Crystal record: Ta3MoSi2C2 (P3m1)

Ta3MoSi2C2 was modelled from Ta3MoGa2C2 (P3m1) by replacing Ga by Si.

Structure relaxed by r2SCAN in a DFT program. Relaxed separately: the hybrid HSE06 and PBEsol.

Computing times, on virtual CPUs of a shared Intel Xeon server
Method | k-points | One run
r2SCAN | 14×14×3 | 2.2 min on 1 CPU
PBEsol | 14×14×3 | 72 s on 1 CPU
r2SCAN+SOC | 14×14×3 | 3.5 min on 1 CPU
HSE06 | 11×11×3 | 1.9 min on 4 CPUs
PBEsol+DMFT (w2dynamics) | 16×16×4 | not given
One run is the wall time to compute the 8-atom cell from scratch, at fixed geometry with those k-points, plus any analysis of its bands, orbitals and charges, which differs between methods. DMFT's k-points and times are for primitive cells, which can have fewer atoms, and one run covers its bands and all the iterations of its loop.

The formation energy's elemental references include diamond-cubic C. The resistivity is only the part that phonons cause in a perfect, ordered crystal, by the Boltzmann equation with harmonic phonons and no thermal expansion. In tests, half of 74 compounds measured 1.1 to 2 times r2SCAN's value, or 1.2 to 2.1 times PBEsol's, in part from their defects. A quarter measured more, carbides often several times as much, and a few about a third less than was computed. Spin-orbit coupling is left out, and can matter with Ta: in tests with Ta, W, Re, Ir and Pt, leaving it out put the resistivity 4 to 36% low. The mean over directions is the inverse of the mean conductivity, and is near a polycrystal's value. HSE06 tends to make a metal's bands too wide and its moments too large, so a GGA is often nearer to measurement.

Trigonal, P3m1 (No. 156), with a = 3.210 Å, c = 12.087 Å
C 1c (2/3, 1/3, 0.4141), 1c (2/3, 1/3, 0.9101)
Si 1a (0, 0, 0.6694), 1b (1/3, 2/3, 0.1609)
Mo 1b (1/3, 2/3, 0.8155)
Ta 1a (0, 0, 0.0062), 1a (0, 0, 0.3157), 1b (1/3, 2/3, 0.5125)

At 0 K, r2SCAN finds no imaginary vibration in a supercell of 400 atoms.

Property | r2SCAN | HSE06 | PBEsol
Formation energy (eV/atom) | −0.485 | −0.517 | −0.516
Volume per atom (Å³) | 13.48 | 13.35 | 13.28
Resistivity from phonons at 300 K (mean over directions), in μΩ cm | 32.2 | n/a | 27.2
Bulk modulus (GPa) | n/a | n/a | 241

It has no band gap in r2SCAN, and the states at the Fermi level are mainly Ta d and Mo d. It has none in HSE06 either. Dynamical mean-field theory (PBEsol+DMFT in w2dynamics; U = 3.2 eV and J = 0.53 eV on Mo d) describes the paramagnet at 600 K. Such results depend on U and J. The paramagnet is a Fermi liquid. It has a mass enhancement of 1.0 and no large unscreened d moment.